Relaxed structures: BN

In a sheet of BN, every N atom was replaced by P, As or Sb. Each began in the structure of BN, and the atoms and the in-plane lattice relaxed within its symmetry.

A sheet of BSb, relaxed in PBEsol (VASP):
2
Lattice="3.7118 0 0 -1.8559 3.2145 0 0 0 13" pbc="T T F"
B 0 0 6.5
Sb 0 2.143 6.5
